SnGe5S6 (P2/m)

This crystal was built from SnGe5Te6 (P2/m; itself made from GeTe by substitution) by replacing Te by S.

VASP relaxed the cell in r2SCAN, with PBE PAW potentials (S, Ge_d, Sn_d), a 500 eV cutoff, Gaussian smearing of 0.02 eV. A copy was also relaxed with PBEsol (VASP) and the machine-learned potential PET-OMat-S.

Computing times, on virtual CPUs of a shared AMD EPYC server
Method | k-points | One run
r2SCAN (VASP) | 4×6×3 | 5.5 min on 2 CPUs
PBEsol (VASP) | 4×6×3 | 5 min on 1 CPU
PET-OMat-S | n/a | under 1 s on 1 CPU
One run is the wall time to compute the 12-atom cell from scratch, at fixed geometry with those k-points, plus any analysis of its bands, orbitals and charges, which differs between methods.

A machine-learned potential finds that this structure, once disturbed, distorts and gains at least 43 meV per atom. The formation energy's elemental references include the S8 molecule.

Method | Formation energy (eV/atom) | Volume per atom (Å³) | Bulk modulus (GPa)
r2SCAN | −0.179 | 20.41 | n/a
PBEsol | −0.293 | 19.78 | n/a
PET-OMat-S | −0.234 | 20.95 | 61

It has no band gap in r2SCAN. mBEEF in the program VASP has no result, as its relaxation didn't settle in 14 steps.

At 0 K, PET-OMat-S finds it unstable, with imaginary vibration at the zone centre (down to 132i cm⁻¹).

data_SnGe5S6
_symmetry_space_group_name_H-M 'P2/m'
_symmetry_Int_Tables_number 10
_cell_length_a 6.71
_cell_length_b 3.86
_cell_length_c 9.457
_cell_angle_alpha 90
_cell_angle_beta 90.15
_cell_angle_gamma 90
loop_
_atom_site_label
_atom_site_fract_x
_atom_site_fract_y
_atom_site_fract_z
Ge1 0.663 0 0.3338
Ge2 0.5 0.5 0
Ge3 0.1715 0.5 0.3421
Sn1 0 0 0
S1 0.3437 0 0.1726
S2 0.5 0.5 0.5
S3 0 0 0.5
S4 0.8217 0.5 0.1767

Sn has 6 S at 2.82 Å; Ge has 6 S at 2.63 to 2.82 Å.